Relaxed structures: BaSe3

The amount of S in BaSe3 was varied, by putting it in place of one Se atom (4-fold site) in cells of 32, 16 and 8 atoms. In each cell the atoms and the lattice relaxed.

BaSe3 (Cmcm), relaxed in HSE06 (our DFT code):
{"group": "Cmcm", "cell": {"a": 8.537, "b": 10.789, "c": 5.991}, "sites": [["Ba", "4c", 0, 0.1503, 0.75], ["Se", "4c", 0, 0.2744, 0.25], ["Se", "8g", 0.2078, 0.1312, 0.25]]}

BaSe3 (Cmcm), relaxed in rev-vdW-DF2 (VASP):
{"group": "Cmcm", "cell": {"a": 8.254, "b": 10.681, "c": 5.923}, "sites": [["Ba", "4c", 0, 0.1463, 0.75], ["Se", "4c", 0, 0.2751, 0.25], ["Se", "8g", 0.2192, 0.1272, 0.25]]}

BaSe3 (Cmcm), relaxed in HISS (our DFT code):
{"group": "Cmcm", "cell": {"a": 8.531, "b": 10.684, "c": 5.99}, "sites": [["Ba", "4c", 0, 0.151, 0.75], ["Se", "4c", 0, 0.2761, 0.25], ["Se", "8g", 0.2063, 0.132, 0.25]]}

S substituting for Se (4-fold site) in BaSe3 (Cmcm), 4.17% S, relaxed in HSE06 (our DFT code):
{"group": "Fmm2", "cell": {"a": 11.958, "b": 17.011, "c": 21.666}, "sites": [["Ba", "4a", 0, 0, 0.3012], ["Ba", "4a", 0, 0, 0.799], ["Ba", "8b", 0.25, 0.25, 0.2002], ["Ba", "8c", 0, 0.2485, 0.0505], ["Ba", "8d", 0.2484, 0, 0.9511], ["S", "4a", 0, 0, 0.0047], ["Se", "4a", 0, 0, 0.5123], ["Se", "8b", 0.25, 0.25, 0.4882], ["Se", "8c", 0, 0.1016, 0.94], ["Se", "8c", 0, 0.1044, 0.4411], ["Se", "8c", 0, 0.1453, 0.1909], ["Se", "8c", 0, 0.1461, 0.6901], ["Se", "8c", 0, 0.25, 0.7618], ["Se", "8d", 0.2489, 0, 0.2385], ["Se", "16e", 0.2498, 0.1043, 0.8098], ["Se", "16e", 0.2499, 0.1459, 0.5597]]}

S substituting for Se (4-fold site) in BaSe3 (Cmcm), 4.17% S, relaxed in PBEsol (our DFT code):
{"group": "Fmm2", "cell": {"a": 11.65, "b": 16.425, "c": 21.47}, "sites": [["Ba", "4a", 0, 0, 0.4463], ["Ba", "4a", 0, 0, 0.9488], ["Ba", "8b", 0.25, 0.25, 0.0521], ["Ba", "8c", 0, 0.2483, 0.6973], ["Ba", "8d", 0.2485, 0, 0.8013], ["S", "4a", 0, 0, 0.7456], ["Se", "4a", 0, 0, 0.2381], ["Se", "8b", 0.25, 0.25, 0.2616], ["Se", "8c", 0, 0.1062, 0.8107], ["Se", "8c", 0, 0.1091, 0.3099], ["Se", "8c", 0, 0.1406, 0.5599], ["Se", "8c", 0, 0.1416, 0.0609], ["Se", "8c", 0, 0.25, 0.4884], ["Se", "8d", 0.2486, 0, 0.5112], ["Se", "16e", 0.2488, 0.1413, 0.1893], ["Se", "16e", 0.2497, 0.1089, 0.9392]]}

S substituting for Se (4-fold site) in BaSe3 (Cmcm), 4.17% S, relaxed in r2SCAN (our DFT code):
{"group": "Fmm2", "cell": {"a": 11.996, "b": 16.824, "c": 21.698}, "sites": [["Ba", "4a", 0, 0, 0.4481], ["Ba", "4a", 0, 0, 0.9503], ["Ba", "8b", 0.25, 0.25, 0.0505], ["Ba", "8c", 0, 0.2485, 0.6989], ["Ba", "8d", 0.2484, 0, 0.7997], ["S", "4a", 0, 0, 0.7462], ["Se", "4a", 0, 0, 0.2386], ["Se", "8b", 0.25, 0.25, 0.2609], ["Se", "8c", 0, 0.1037, 0.8107], ["Se", "8c", 0, 0.1066, 0.3096], ["Se", "8c", 0, 0.1432, 0.5598], ["Se", "8c", 0, 0.1439, 0.0607], ["Se", "8c", 0, 0.2499, 0.9891], ["Se", "8d", 0.2489, 0, 0.5106], ["Se", "16e", 0.2498, 0.1064, 0.9394], ["Se", "16e", 0.25, 0.1437, 0.6895]]}

S substituting for Se (4-fold site) in BaSe3 (Cmcm), 4.17% S, relaxed in HISS (our DFT code):
{"group": "Fmm2", "cell": {"a": 11.959, "b": 16.988, "c": 21.465}, "sites": [["Ba", "4a", 0, 0, 0.3009], ["Ba", "4a", 0, 0, 0.7986], ["Ba", "8b", 0.25, 0.25, 0.2006], ["Ba", "8c", 0, 0.2485, 0.05], ["Ba", "8d", 0.2485, 0, 0.9514], ["S", "4a", 0, 0, 0.0054], ["Se", "4a", 0, 0, 0.5131], ["Se", "8b", 0.25, 0.25, 0.4875], ["Se", "8c", 0, 0.1009, 0.9403], ["Se", "8c", 0, 0.1037, 0.4415], ["Se", "8c", 0, 0.146, 0.1913], ["Se", "8c", 0, 0.1469, 0.6905], ["Se", "8c", 0, 0.25, 0.2626], ["Se", "8d", 0.2488, 0, 0.2377], ["Se", "16e", 0.2498, 0.1036, 0.8094], ["Se", "16e", 0.2499, 0.1466, 0.5593]]}

S substituting for Se (4-fold site) in BaSe3 (Cmcm), 8.33% S, relaxed in HSE06 (our DFT code):
16
Lattice="-8.4741 0 0 4.2371 -5.4363 5.9688 4.2371 5.4363 5.9688" pbc="T T T"
Ba -4.237 -3.801 4.477
Se 0 -2.973 4.477
Se -1.773 -1.429 4.477
Se 1.773 -1.429 4.477
Ba 0 1.595 4.477
S -4.237 2.618 4.477
Se -2.506 4.017 4.477
Se 2.506 4.017 4.477
Ba 4.237 3.78 7.439
Se -2.465 -4.024 7.47
Se 2.465 -4.024 7.47
Se 4.237 -2.476 7.471
Ba 0 -1.656 7.483
Se -1.772 1.413 7.452
Se 1.772 1.413 7.452
Se 0 2.961 7.451

S substituting for Se (4-fold site) in BaSe3 (Cmcm), 8.33% S, relaxed in PBEsol (our DFT code):
16
Lattice="-8.1797 0 0 4.0899 -5.387 5.816 4.0899 5.387 5.816" pbc="T T T"
Ba -4.09 -3.819 4.362
Se 0 -2.938 4.362
Se -1.789 -1.393 4.362
Se 1.789 -1.393 4.362
Ba 0 1.538 4.362
S -4.09 2.6 4.362
Se -2.342 3.993 4.362
Se 2.342 3.993 4.362
Se -2.305 -4.009 7.277
Se 2.305 -4.009 7.277
Se 4.09 -2.457 7.274
Ba 0 -1.59 7.289
Se -1.785 1.378 7.263
Se 1.785 1.378 7.263
Se 0 2.929 7.266
Ba 4.09 3.797 7.251

S substituting for Se (4-fold site) in BaSe3 (Cmcm), 8.33% S, relaxed in r2SCAN (our DFT code):
16
Lattice="-8.372 0 0 4.186 -5.4503 5.9874 4.186 5.4503 5.9874" pbc="T T T"
Ba -4.186 -3.829 4.491
Se 0 -2.956 4.491
Se -1.791 -1.414 4.491
Se 1.791 -1.414 4.491
Ba 0 1.586 4.491
S -4.186 2.646 4.491
Se -2.437 4.041 4.491
Se 2.437 4.041 4.491
Se -2.397 -4.052 7.494
Se 2.397 -4.052 7.494
Se 4.186 -2.506 7.492
Ba 0 -1.641 7.506
Se -1.789 1.398 7.474
Se 1.789 1.398 7.474
Se 0 2.945 7.476
Ba 4.186 3.809 7.463

S substituting for Se (4-fold site) in BaSe3 (Cmcm), 8.33% S, relaxed in HISS (our DFT code):
16
Lattice="-8.4724 0 0 4.2362 -5.3784 5.9695 4.2362 5.3784 5.9695" pbc="T T T"
Ba -4.236 -3.751 4.477
Se 0 -2.963 4.477
Se -1.758 -1.423 4.477
Se 1.758 -1.423 4.477
Ba 0 1.59 4.477
S -4.236 2.572 4.477
Se -2.52 3.966 4.477
Se 2.52 3.966 4.477
Ba 4.236 3.73 7.441
Se -2.48 -3.973 7.472
Se 2.48 -3.973 7.472
Se 4.236 -2.43 7.472
Ba 0 -1.648 7.483
Se -1.757 1.406 7.452
Se 1.757 1.406 7.452
Se 0 2.948 7.452

S substituting for Se (4-fold site) in BaSe3 (Cmcm), 16.7% S, relaxed in HSE06 (our DFT code):
8
Lattice="0 0 5.9469 4.2024 -5.4781 0 4.2024 5.4781 0" pbc="T T T"
Se 4.202 -2.517 1.487
Se 1.77 1.411 1.487
Se 6.635 1.411 1.487
Ba 4.202 3.787 1.487
Ba 4.202 -3.869 4.46
Se 1.73 -1.434 4.46
Se 6.675 -1.434 4.46
S 4.202 2.645 4.46

S substituting for Se (4-fold site) in BaSe3 (Cmcm), 16.7% S, relaxed in PBEsol (our DFT code):
8
Lattice="0 0 5.7983 4.0593 -5.4231 0 4.0593 5.4231 0" pbc="T T T"
Se 4.059 -2.492 1.45
Se 1.781 1.375 1.45
Se 6.338 1.375 1.45
Ba 4.059 3.801 1.45
Ba 4.059 -3.874 4.349
Se 1.747 -1.405 4.349
Se 6.372 -1.405 4.349
S 4.059 2.625 4.349

S substituting for Se (4-fold site) in BaSe3 (Cmcm), 16.7% S, relaxed in r2SCAN (our DFT code):
8
Lattice="0 0 5.9644 4.1427 -5.5016 0 4.1427 5.5016 0" pbc="T T T"
Se 4.143 -2.557 1.491
Se 1.789 1.397 1.491
Se 6.497 1.397 1.491
Ba 4.143 3.828 1.491
Ba 4.143 -3.901 4.473
Se 1.748 -1.424 4.473
Se 6.537 -1.424 4.473
S 4.143 2.684 4.473

S substituting for Se (4-fold site) in BaSe3 (Cmcm), 16.7% S, relaxed in rev-vdW-DF2 (VASP):
8
Lattice="0 0 5.8822 4.027 -5.4535 0 4.027 5.4535 0" pbc="T T T"
Se 4.027 -2.517 1.471
Se 1.807 1.352 1.471
Se 6.247 1.352 1.471
Ba 4.027 3.831 1.471
Ba 4.027 -3.898 4.412
Se 1.769 -1.386 4.412
Se 6.285 -1.386 4.412
S 4.027 2.652 4.412

S substituting for Se (4-fold site) in BaSe3 (Cmcm), 16.7% S, relaxed in HISS (our DFT code):
8
Lattice="0 0 5.9483 4.1991 -5.4227 0 4.1991 5.4227 0" pbc="T T T"
Se 4.199 -2.474 1.487
Se 1.755 1.405 1.487
Se 6.643 1.405 1.487
Ba 4.199 3.744 1.487
Ba 4.199 -3.82 4.461
Se 1.715 -1.429 4.461
Se 6.683 -1.429 4.461
S 4.199 2.6 4.461
